Relaxed structures: WSe2

In WSe2, every Se atom was replaced by S or Te. Each began in the structure of WSe2, and the atoms and the lattice relaxed within its symmetry.

WS2 (P63/mmc), held on the lattice of WSe2, relaxed in rVV10:
{"group": "P6_3/mmc", "cell": {"a": 3.352, "c": 13.184}, "sites": [["S", "4f", "1/3", "2/3", 0.6328], ["W", "2c", "1/3", "2/3", 0.25]]}
